KEuAu2As2 (P-3m1)

KEuAu2As2 was modelled from KEuPt2As2 (P-3m1; itself made from SrPtAs by substitution) by replacing Pt by Au.

How was it computed?
The geometry is from PBEsol (VASP, 500 eV cutoff) under symmetry constraints. Values from the machine-learned potential PET-OMat-S follow a separate relaxation.

Computing times, on virtual CPUs of a shared server
Method | k-points | One run
PBEsol (VASP) | 9×9×4 | 2.5 min on 12 CPUs
PET-OMat-S | n/a | under 1 s on 1 CPU
One run is the wall time to compute the 6-atom cell from scratch, at fixed geometry with those k-points, plus any analysis of its bands, orbitals and charges, which differs between methods.

The density of states is a broadened average over interpolated bands, and can be 20% or more from the value at the Fermi level itself. The orbitals' densities at the program's own Fermi level add up to more than the PBEsol density of states. Two such values in three are over 10% too low, and some by half. PBEsol: Without U the 4f levels lie too near the Fermi level. The spins were started parallel, and another order may lie lower.

What does the calculation predict?
Property | PBEsol | PET-OMat-S
Formation energy (eV/atom) | −0.694 | −0.693
Spin moment per atom (μB) | 1.09 | n/a
Volume per atom (Å³) | 24.73 | 26.22
Bulk modulus (GPa) | n/a | 41
Density of states at E_F (states/eV per atom) | 0.86 | n/a

It has no band gap in PBEsol, and the states at the Fermi level are mainly Eu f. Local-orbital PBE in the program PySCF disagrees on the density of states at E_F, giving 0.49 states/eV per atom.

What is known of its stability?
At 0 K, PET-OMat-S finds no imaginary vibration in a supercell of 24 atoms.

Where are the atoms?
Trigonal, P-3m1 (No. 164), with a = 4.362 Å, c = 9.002 Å
K 1a (0, 0, 0)
As 2d (2/3, 1/3, 0.282)
Eu 1b (0, 0, 1/2)
Au 2d (1/3, 2/3, 0.276)